Relaxed structures: GaAlSb2

One point defect at a time was put into GaAlSb2: Al vacancy; Sb-on-Al antisite; Al-on-Ga antisite. The perfect cell has 32 atoms. Its lattice was held, and the atoms relaxed.

A neutral Al vacancy in GaAlSb2 (P-4m2), 32-atom cell, relaxed in PBEsol (VASP):
{"group": "Imm2", "cell": {"a": 8.697, "b": 8.697, "c": 24.494}, "sites": [["Al", "2a", 0, 0, 0.187], ["Al", "2b", 0, 0.5, 0.1902], ["Al", "2b", 0, 0.5, 0.6844], ["Al", "8e", 0.2461, 0.2396, 0.8092], ["Ga", "2a", 0, 0, 0.4348], ["Ga", "2a", 0, 0, 0.9414], ["Ga", "2b", 0, 0.5, 0.4381], ["Ga", "2b", 0, 0.5, 0.9379], ["Ga", "8e", 0.2407, 0.2459, 0.5657], ["Sb", "4c", 0.2206, 0, 0.7396], ["Sb", "4c", 0.2451, 0.5, 0.5033], ["Sb", "4c", 0.2475, 0, 0.4999], ["Sb", "4c", 0.2475, 0.5, 0.7501], ["Sb", "4d", 0, 0.2214, 0.6338], ["Sb", "4d", 0, 0.247, 0.8761], ["Sb", "4d", 0, 0.253, 0.1243], ["Sb", "4d", 0, 0.2549, 0.3728]]}

A neutral Sb-on-Al antisite in GaAlSb2 (P-4m2), 32-atom cell, spin-polarized, relaxed in PBEsol (VASP):
32
Lattice="0 -8.697 0 8.697 0 0 -4.3485 -4.3485 12.2469" pbc="T T T"
Sb 0 -4.333 0
Sb 0 -0.015 0
Sb 4.348 -4.123 0.156
Sb 4.348 -0.225 0.156
Al 2.13 -8.732 1.587
Al 6.567 -8.732 1.587
Al 2.13 -4.313 1.587
Al 6.567 -4.313 1.587
Sb 2.156 -6.523 3.056
Sb 6.541 -6.523 3.056
Sb 2.134 -2.174 3.154
Sb 6.563 -2.174 3.154
Ga 4.348 -6.523 4.525
Ga 0 -6.523 4.601
Ga 4.348 -2.174 4.601
Ga 0 -2.174 4.702
Sb 0 -8.672 6.148
Sb 4.348 -8.668 6.059
Sb 0 -4.374 6.148
Sb 4.348 -4.378 6.059
Ga -2.204 -8.652 7.594
Ga 2.204 -8.652 7.594
Ga -2.204 -4.393 7.594
Ga 2.204 -4.393 7.594
Sb -2.362 -10.871 9.017
Sb 2.362 -10.871 9.017
Sb -2.198 -6.523 9.156
Sb 2.198 -6.523 9.156
Al 0 -6.523 10.634
Sb 0 -10.871 10.724
Al 4.348 -10.871 10.749
Al 4.348 -6.523 10.706

A neutral Al-on-Ga antisite in GaAlSb2 (P-4m2), 32-atom cell, relaxed in PBEsol (VASP):
32
Lattice="0 -8.697 0 8.697 0 0 -4.3485 -4.3485 12.2469" pbc="T T T"
Sb 0 -8.695 0.003
Sb 0 -4.351 0.003
Al 2.179 -8.694 1.541
Al 6.518 -8.694 1.541
Al 2.179 -4.352 1.541
Al 6.518 -4.352 1.541
Sb 2.175 -6.523 3.088
Sb 6.522 -6.523 3.088
Sb 2.185 -2.174 3.076
Sb 6.511 -2.174 3.076
Ga 0 -6.523 4.609
Ga 4.348 -6.523 4.607
Al 0 -2.174 4.604
Ga 4.348 -2.174 4.608
Sb 0 -8.687 6.133
Sb 4.348 -8.696 6.123
Sb 0 -4.359 6.133
Sb 4.348 -4.35 6.123
Ga -2.177 -8.692 7.643
Ga 2.177 -8.692 7.643
Ga -2.177 -4.353 7.643
Ga 2.177 -4.353 7.643
Sb -2.176 -10.871 9.158
Sb 2.176 -10.871 9.158
Sb -2.179 -6.523 9.167
Sb 2.179 -6.523 9.167
Al 0 -10.871 10.693
Al 4.348 -10.871 10.702
Al 0 -6.523 10.702
Al 4.348 -6.523 10.711
Sb 0 -13.041 12.24
Sb 0 -8.702 12.24
